Relaxed structures: In4GaPAs4

The amount of Sb in In4GaPAs4 was varied, by putting it in place of one As atom (site 4 of 4) in cells of 30, 20 and 10 atoms. In each cell the atoms and the lattice relaxed.

In4GaPAs4 (Cm), relaxed in SG4 (VASP):
{"group": "Cm", "cell": {"a": 13.925, "b": 4.21, "c": 10.318, "beta": 119.39}, "sites": [["As", "2a", 0.1964, 0, 0.7989], ["As", "2a", 0.3057, 0.5, 0.2179], ["As", "2a", 0.388, 0, 0.5805], ["As", "2a", 0.4989, 0.5, 0.0007], ["Ga", "2a", 0.2946, 0.5, 0.4485], ["In", "2a", 0.0088, 0, 0.2614], ["In", "2a", 0.0954, 0.5, 0.6397], ["In", "2a", 0.2037, 0, 0.0577], ["In", "2a", 0.3979, 0, 0.8418], ["P", "2a", 0.1107, 0.5, 0.4029]]}

In4GaPAs4 (Cm), relaxed in r2SCAN+SOC (our DFT code):
{"group": "Cm", "cell": {"a": 13.983, "b": 4.226, "c": 10.361, "beta": 119.36}, "sites": [["As", "2a", 0.1964, 0, 0.7991], ["As", "2a", 0.3054, 0.5, 0.2174], ["As", "2a", 0.3882, 0, 0.5811], ["As", "2a", 0.4989, 0.5, 0.0004], ["Ga", "2a", 0.2949, 0.5, 0.4481], ["In", "2a", 0.0085, 0, 0.2606], ["In", "2a", 0.0956, 0.5, 0.6404], ["In", "2a", 0.2035, 0, 0.0576], ["In", "2a", 0.3977, 0, 0.8422], ["P", "2a", 0.1108, 0.5, 0.403]]}

In4GaPAs4 (Cm), relaxed in r2SCANh+SOC (our DFT code):
{"group": "Cm", "cell": {"a": 13.947, "b": 4.212, "c": 10.335, "beta": 119.34}, "sites": [["As", "2a", 0.1965, 0, 0.7991], ["As", "2a", 0.3054, 0.5, 0.2172], ["As", "2a", 0.3884, 0, 0.5813], ["As", "2a", 0.4989, 0.5, 0.0004], ["Ga", "2a", 0.295, 0.5, 0.4482], ["In", "2a", 0.0083, 0, 0.2605], ["In", "2a", 0.0957, 0.5, 0.6405], ["In", "2a", 0.2034, 0, 0.0575], ["In", "2a", 0.3978, 0, 0.8423], ["P", "2a", 0.1107, 0.5, 0.4029]]}

Sb substituting for As (site 4 of 4) in In4GaPAs4 (Cm), 8.33% Sb, relaxed in r2SCAN (our DFT code):
30
Lattice="7.0317 -6.3656 0.0022 7.0317 6.3656 0.0022 -5.1111 0 9.0775" pbc="T T T"
As 14.017 0.006 0.011
As 6.985 2.116 0.009
In 2.537 0.107 0.449
In 9.623 -2.122 0.52
In 9.568 2.015 0.452
Sb 3.193 -2.122 1.962
As 10.222 -0.021 1.986
As 3.19 2.142 1.983
In 5.954 -2.122 2.365
In -1.21 -0.001 2.376
In 5.822 2.123 2.378
P 6.562 -4.253 3.662
P 6.562 0.01 3.662
P 6.493 4.244 3.692
Ga 8.901 0.018 4.082
Ga 1.869 2.104 4.08
Ga 1.789 -2.122 4.173
As 2.489 -4.246 5.318
As 2.489 0.002 5.318
As 2.471 4.244 5.276
In 5.113 -4.22 5.795
In 5.113 -0.023 5.795
In 5.06 4.244 5.825
As -1.332 0.017 7.214
As 5.699 2.105 7.216
As 5.729 -2.122 7.255
In 1.297 4.244 7.646
In 1.262 -4.25 7.662
In 1.262 0.006 7.662
As 1.942 -2.122 9.056

Sb substituting for As (site 4 of 4) in In4GaPAs4 (Cm), 8.33% Sb, relaxed in PBEsol (our DFT code):
30
Lattice="7.0153 -6.3365 0.003 7.0153 6.3365 0.003 -5.0982 0 9.0557" pbc="T T T"
As 13.985 0.005 0.017
As 6.97 2.108 0.014
In 2.531 0.107 0.444
In 9.547 2.005 0.447
In 9.601 -2.112 0.518
Sb 3.186 -2.112 1.962
As 10.199 -0.019 1.984
As 3.184 2.131 1.981
In 5.939 -2.112 2.361
In -1.209 -0.001 2.372
In 5.807 2.113 2.375
P 6.543 -4.234 3.655
P 6.543 0.01 3.655
P 6.474 4.224 3.684
Ga 8.877 0.019 4.075
Ga 1.862 2.093 4.072
Ga 1.78 -2.112 4.167
As 2.487 -4.226 5.307
As 2.487 0.002 5.307
As 2.466 4.224 5.262
In 5.102 -4.2 5.778
In 5.102 -0.025 5.778
In 5.048 4.224 5.807
As 5.72 -2.112 7.241
As -1.325 0.017 7.196
As 5.69 2.096 7.199
In 1.262 -4.231 7.643
In 1.262 0.007 7.643
In 1.298 4.224 7.626
As 1.939 -2.112 9.038

Sb substituting for As (site 4 of 4) in In4GaPAs4 (Cm), 8.33% Sb, relaxed in SG4 (VASP):
30
Lattice="7.0078 -6.329 0.0027 7.0078 6.329 0.0027 -5.0931 0 9.0483" pbc="T T T"
As 13.969 0.003 0.019
As 6.961 2.107 0.016
In 2.53 0.109 0.443
In 9.537 2.001 0.446
In 9.591 -2.11 0.519
Sb 3.183 -2.11 1.964
As 10.19 -0.019 1.987
As 3.182 2.129 1.984
In 5.936 -2.11 2.361
In -1.205 -0.002 2.374
In 5.802 2.111 2.377
P 6.539 -4.229 3.651
P 6.539 0.01 3.651
P 6.467 4.219 3.682
Ga 8.865 0.02 4.072
Ga 1.858 2.089 4.069
Ga 1.773 -2.11 4.166
As 2.484 -4.221 5.3
As 2.484 0.001 5.3
As 2.462 4.219 5.253
In 5.097 -4.192 5.767
In 5.097 -0.027 5.767
In 5.041 4.219 5.8
As 5.713 -2.11 7.235
As -1.326 0.018 7.188
As 5.682 2.092 7.191
In 1.26 -4.228 7.635
In 1.26 0.008 7.635
In 1.298 4.219 7.615
As 1.936 -2.11 9.03

Sb substituting for As (site 4 of 4) in In4GaPAs4 (Cm), 8.33% Sb, relaxed in r2SCAN+SOC (our DFT code):
30
Lattice="7.0297 -6.3639 0.0022 7.0297 6.3639 0.0022 -5.1097 0 9.0748" pbc="T T T"
As 14.013 0.006 0.011
As 6.983 2.116 0.009
In 2.536 0.107 0.449
In 9.621 -2.121 0.52
In 9.566 2.014 0.451
Sb 3.192 -2.121 1.961
As 10.219 -0.02 1.985
As 3.189 2.142 1.982
In 5.952 -2.121 2.364
In -1.21 -0.001 2.375
In 5.82 2.123 2.377
P 6.56 -4.252 3.661
P 6.56 0.01 3.661
P 6.491 4.243 3.691
Ga 8.898 0.018 4.081
Ga 1.869 2.103 4.079
Ga 1.789 -2.121 4.172
As 2.489 -4.245 5.316
As 2.489 0.002 5.316
As 2.47 4.243 5.275
In 5.111 -4.22 5.794
In 5.111 -0.023 5.794
In 5.059 4.243 5.823
As -1.332 0.017 7.212
As 5.698 2.104 7.214
As 5.727 -2.121 7.253
In 1.296 4.243 7.645
In 1.262 -4.249 7.66
In 1.262 0.006 7.66
As 1.942 -2.121 9.053

Sb substituting for As (site 4 of 4) in In4GaPAs4 (Cm), 8.33% Sb, relaxed in HSE06 (our DFT code):
30
Lattice="7.0348 -6.3675 0.0001 7.0348 6.3675 0.0001 -5.1162 0 9.0825" pbc="T T T"
As 14.026 0.006 0.008
As 6.991 2.117 0.008
In 2.54 0.104 0.447
In 9.574 2.018 0.447
In 9.627 -2.122 0.514
Sb 3.194 -2.122 1.959
As 10.226 -0.02 1.976
As 3.192 2.142 1.976
In 5.951 -2.122 2.365
In -1.213 -0.001 2.375
In 5.822 2.123 2.375
P 6.555 -4.255 3.66
P 6.555 0.01 3.66
P 6.488 4.245 3.688
Ga 8.902 0.017 4.081
Ga 1.867 2.105 4.081
Ga 1.788 -2.122 4.175
As 2.491 -4.247 5.324
As 2.491 0.002 5.324
As 2.473 4.245 5.284
In 5.115 -4.223 5.797
In 5.115 -0.022 5.797
In 5.065 4.245 5.825
As -1.332 0.016 7.217
As 5.703 2.106 7.217
As 5.731 -2.122 7.254
In 1.262 -4.251 7.669
In 1.262 0.006 7.669
In 1.294 4.245 7.653
As 1.939 -2.122 9.063

Sb substituting for As (site 4 of 4) in In4GaPAs4 (Cm), 8.33% Sb, relaxed in r2SCANh+SOC (our DFT code):
30
Lattice="7.012 -6.3462 0.0007 7.012 6.3462 0.0007 -5.0988 0 9.0548" pbc="T T T"
As 13.978 0.006 0.008
As 6.966 2.11 0.007
In 2.53 0.106 0.447
In 9.542 2.009 0.448
In 9.597 -2.115 0.515
Sb 3.184 -2.115 1.955
As 10.193 -0.02 1.976
As 3.181 2.136 1.975
In 5.935 -2.115 2.357
In -1.208 -0.001 2.368
In 5.804 2.117 2.369
P 6.54 -4.241 3.65
P 6.54 0.01 3.65
P 6.472 4.231 3.68
Ga 8.876 0.018 4.07
Ga 1.864 2.098 4.069
Ga 1.784 -2.115 4.163
As 2.482 -4.233 5.306
As 2.482 0.003 5.306
As 2.464 4.231 5.265
In 5.097 -4.208 5.78
In 5.097 -0.023 5.78
In 5.046 4.231 5.809
As 5.712 -2.115 7.234
As -1.33 0.017 7.196
As 5.682 2.099 7.197
In 1.257 -4.237 7.643
In 1.257 0.006 7.643
In 1.291 4.231 7.628
As 1.935 -2.115 9.032

Sb substituting for As (site 4 of 4) in In4GaPAs4 (Cm), 12.5% Sb, relaxed in r2SCAN (our DFT code):
20
Lattice="7.0494 2.1281 -0.0037 -0.0006 8.5143 0 1.918 -2.1287 9.0936" pbc="T T T"
In 2.569 4.165 0.439
In 2.54 8.601 0.451
As 3.194 2.127 1.983
Sb 3.208 6.384 1.971
In 5.837 2.135 2.36
In 5.967 6.38 2.394
P 6.567 4.239 3.684
P 6.546 8.532 3.673
Ga 1.864 2.117 4.088
Ga 1.809 6.4 4.189
As 2.486 0.013 5.329
As 2.477 4.247 5.319
In 5.1 -0.012 5.791
In 5.098 4.269 5.82
As 5.706 2.114 7.207
As 5.729 6.401 7.236
In 8.29 2.138 7.66
In 8.334 6.374 7.682
As 8.921 0.018 9.079
As 8.958 4.237 9.085

Sb substituting for As (site 4 of 4) in In4GaPAs4 (Cm), 12.5% Sb, relaxed in PBEsol (our DFT code):
20
Lattice="7.037 2.117 -0.0038 -0.0012 8.4719 0 1.9146 -2.1183 9.0754" pbc="T T T"
As 7.029 6.333 -0.003
In 2.565 4.142 0.432
In 2.534 8.56 0.444
As 3.191 2.116 1.982
Sb 3.202 6.352 1.972
In 5.826 2.125 2.356
In 5.954 6.346 2.391
P 6.552 4.217 3.678
P 6.529 8.49 3.665
Ga 1.857 2.107 4.081
Ga 1.799 6.367 4.184
As 2.484 0.014 5.32
As 2.475 4.226 5.308
In 5.091 -0.015 5.774
In 5.087 4.249 5.801
As 5.699 2.104 7.192
As 5.724 6.368 7.223
In 8.276 2.127 7.642
In 8.322 6.341 7.664
As 8.907 0.017 9.065

Sb substituting for As (site 4 of 4) in In4GaPAs4 (Cm), 12.5% Sb, relaxed in SG4 (VASP):
20
Lattice="7.0291 2.1142 -0.0045 -0.0013 8.4612 -0.0002 1.9116 -2.1159 9.0665" pbc="T T T"
As 7.02 6.325 -0.002
In 2.564 4.135 0.431
In 2.531 8.551 0.443
As 3.189 2.113 1.986
Sb 3.199 6.344 1.974
In 5.82 2.122 2.355
In 5.952 6.337 2.393
P 6.546 4.209 3.675
P 6.523 8.48 3.66
Ga 1.852 2.105 4.078
Ga 1.792 6.36 4.181
As 2.48 0.015 5.312
As 2.47 4.221 5.299
In 5.084 -0.017 5.764
In 5.079 4.245 5.791
As 5.689 2.101 7.181
As 5.717 6.36 7.215
In 8.265 2.125 7.632
In 8.315 6.332 7.654
As 8.895 0.017 9.056

Sb substituting for As (site 4 of 4) in In4GaPAs4 (Cm), 12.5% Sb, relaxed in r2SCAN+SOC (our DFT code):
20
Lattice="7.0476 2.1275 -0.0035 -0.0006 8.512 0 1.9176 -2.1281 9.0913" pbc="T T T"
In 2.569 4.164 0.439
In 2.54 8.599 0.451
As 3.194 2.126 1.982
Sb 3.207 6.382 1.97
In 5.836 2.134 2.359
In 5.965 6.378 2.393
P 6.565 4.238 3.683
P 6.544 8.53 3.672
Ga 1.864 2.116 4.088
Ga 1.808 6.398 4.188
As 2.485 0.013 5.328
As 2.477 4.246 5.318
In 5.099 -0.012 5.79
In 5.097 4.268 5.819
As 5.705 2.113 7.206
As 5.728 6.399 7.234
In 8.288 2.138 7.659
In 8.332 6.372 7.681
As 8.919 0.018 9.077
As 8.956 4.236 9.083

Sb substituting for As (site 4 of 4) in In4GaPAs4 (Cm), 12.5% Sb, relaxed in HSE06 (our DFT code):
20
Lattice="7.0529 2.1276 -0.0021 -0.0003 8.5115 0.0004 1.9207 -2.1275 9.1027" pbc="T T T"
In 2.57 4.169 0.438
In 2.544 8.597 0.449
As 3.196 2.127 1.977
Sb 3.209 6.383 1.971
In 5.839 2.134 2.362
In 5.965 6.378 2.397
P 6.563 4.238 3.685
P 6.542 8.529 3.676
Ga 1.865 2.116 4.092
Ga 1.809 6.397 4.193
As 2.491 0.012 5.342
As 2.483 4.245 5.331
In 5.107 -0.011 5.799
In 5.106 4.267 5.827
As 5.714 2.113 7.217
As 5.736 6.398 7.244
In 8.298 2.139 7.674
In 8.341 6.374 7.694
As 8.93 0.018 9.092
As 8.964 4.238 9.099

Sb substituting for As (site 4 of 4) in In4GaPAs4 (Cm), 12.5% Sb, relaxed in r2SCANh+SOC (our DFT code):
20
Lattice="7.0303 2.1203 -0.0012 -0.0004 8.4828 0.0002 1.9158 -2.1206 9.0765" pbc="T T T"
In 2.562 4.153 0.438
In 2.534 8.57 0.449
As 3.186 2.119 1.977
Sb 3.2 6.361 1.968
In 5.821 2.127 2.355
In 5.95 6.356 2.389
P 6.548 4.223 3.677
P 6.527 8.501 3.668
Ga 1.862 2.108 4.081
Ga 1.806 6.375 4.182
As 2.482 0.013 5.323
As 2.474 4.23 5.313
In 5.09 -0.012 5.782
In 5.087 4.253 5.811
As 5.694 2.106 7.197
As 5.716 6.377 7.224
In 8.271 2.132 7.649
In 8.314 6.351 7.671
As 8.9 0.018 9.065
As 8.937 4.223 9.072

Sb substituting for As (site 4 of 4) in In4GaPAs4 (Cm), 25% Sb, relaxed in r2SCAN (our DFT code):
10
Lattice="0 -4.2897 0 7.1058 2.1448 -0.011 1.9237 2.1448 9.1596" pbc="T T T"
In 2.555 0 0.361
Sb 3.232 -2.145 1.989
In 6.015 2.145 2.4
P 6.619 0 3.715
Ga 1.829 -2.145 4.233
As 2.488 0 5.405
In 5.126 0 5.827
As 5.757 2.145 7.226
In 8.35 2.145 7.737
As 8.988 0 9.133

Sb substituting for As (site 4 of 4) in In4GaPAs4 (Cm), 25% Sb, relaxed in PBEsol (our DFT code):
10
Lattice="0 -4.2736 0 7.0796 2.1368 -0.0119 1.9154 2.1368 9.1221" pbc="T T T"
In 2.547 0 0.357
Sb 3.22 -2.137 1.982
In 5.991 2.137 2.392
P 6.588 0 3.698
Ga 1.818 -2.137 4.219
As 2.479 0 5.381
In 5.106 0 5.799
As 5.738 2.137 7.193
In 8.322 2.137 7.705
As 8.954 0 9.098

Sb substituting for As (site 4 of 4) in In4GaPAs4 (Cm), 25% Sb, relaxed in SG4 (VASP):
10
Lattice="0 -4.2683 0 7.071 2.1341 -0.0132 1.9113 2.1341 9.1117" pbc="T T T"
In 2.546 0 0.355
Sb 3.217 -2.134 1.985
In 5.988 2.134 2.392
P 6.581 0 3.693
Ga 1.811 -2.134 4.216
As 2.473 0 5.372
In 5.097 0 5.786
As 5.729 2.134 7.181
In 8.311 2.134 7.694
As 8.94 0 9.088

Sb substituting for As (site 4 of 4) in In4GaPAs4 (Cm), 25% Sb, relaxed in r2SCAN+SOC (our DFT code):
10
Lattice="0 -4.2878 0 7.105 2.1439 -0.0106 1.9239 2.1439 9.1594" pbc="T T T"
In 2.554 0 0.36
Sb 3.232 -2.144 1.989
In 6.014 2.144 2.4
P 6.617 0 3.716
Ga 1.829 -2.144 4.233
As 2.488 0 5.405
In 5.125 0 5.827
As 5.758 2.144 7.226
In 8.35 2.144 7.737
As 8.987 0 9.134

Sb substituting for As (site 4 of 4) in In4GaPAs4 (Cm), 25% Sb, relaxed in HSE06 (our DFT code):
10
Lattice="0 -4.2885 0 7.1059 2.1443 -0.0105 1.9243 2.1443 9.1616" pbc="T T T"
In 2.556 0 0.361
Sb 3.231 -2.144 1.983
In 6.01 2.144 2.399
P 6.61 0 3.713
Ga 1.828 -2.144 4.232
As 2.491 0 5.41
In 5.13 0 5.83
As 5.761 2.144 7.229
In 8.353 2.144 7.742
As 8.991 0 9.138

Sb substituting for As (site 4 of 4) in In4GaPAs4 (Cm), 25% Sb, relaxed in r2SCANh+SOC (our DFT code):
10
Lattice="0 -4.2734 0 7.0848 2.1367 -0.0097 1.9197 2.1367 9.137" pbc="T T T"
In 2.547 0 0.36
Sb 3.223 -2.137 1.982
In 5.996 2.137 2.393
P 6.597 0 3.706
Ga 1.825 -2.137 4.223
As 2.483 0 5.394
In 5.112 0 5.814
As 5.743 2.137 7.209
In 8.327 2.137 7.72
As 8.963 0 9.113
